Relaxed structures: HfZrO4

Shear strain was applied to HfZrO4 between [100] and [001]. The strain is the decrease of the right angle between them, in hundredths of a radian. Indices refer to the conventional cell of the ordered crystal (Pmmn). On the tetragonal axes of the simpler crystal in which Zr and Hf aren't told apart, [001] is of the type <001> and [100] is of the type <100>. Only the atoms relaxed in the strained cells.

HfZrO4 (Pmmn), +2.25% shear strain between [100] and [001], relaxed in PBEsol (VASP):
{"group": "P2_1/m", "cell": {"a": 3.57, "b": 3.569, "c": 10.309, "beta": 91.29}, "sites": [["Hf", "2e", 0.2575, 0.25, 0.124], ["O", "2e", 0.2431, 0.75, 0.224], ["O", "2e", 0.2495, 0.75, 0.4762], ["O", "2e", 0.2507, 0.75, 0.9761], ["O", "2e", 0.2574, 0.75, 0.7279], ["Zr", "2e", 0.2574, 0.25, 0.6258]]}

HfZrO4 (Pmmn), +4.5% shear strain between [100] and [001], relaxed in PBEsol (VASP):
{"group": "P2_1/m", "cell": {"a": 3.57, "b": 3.569, "c": 10.311, "beta": 92.58}, "sites": [["Hf", "2e", 0.2647, 0.25, 0.1236], ["O", "2e", 0.2395, 0.75, 0.2234], ["O", "2e", 0.2493, 0.75, 0.4761], ["O", "2e", 0.251, 0.75, 0.976], ["O", "2e", 0.2613, 0.75, 0.7272], ["Zr", "2e", 0.2649, 0.25, 0.6255]]}

HfZrO4 (Pmmn), +6.75% shear strain between [100] and [001], relaxed in PBEsol (VASP):
{"group": "P2_1/m", "cell": {"a": 3.571, "b": 3.569, "c": 10.314, "beta": 93.87}, "sites": [["Hf", "2e", 0.2717, 0.25, 0.1231], ["O", "2e", 0.2389, 0.75, 0.2224], ["O", "2e", 0.2491, 0.75, 0.4759], ["O", "2e", 0.251, 0.75, 0.9759], ["O", "2e", 0.262, 0.75, 0.7262], ["Zr", "2e", 0.2725, 0.25, 0.6252]]}
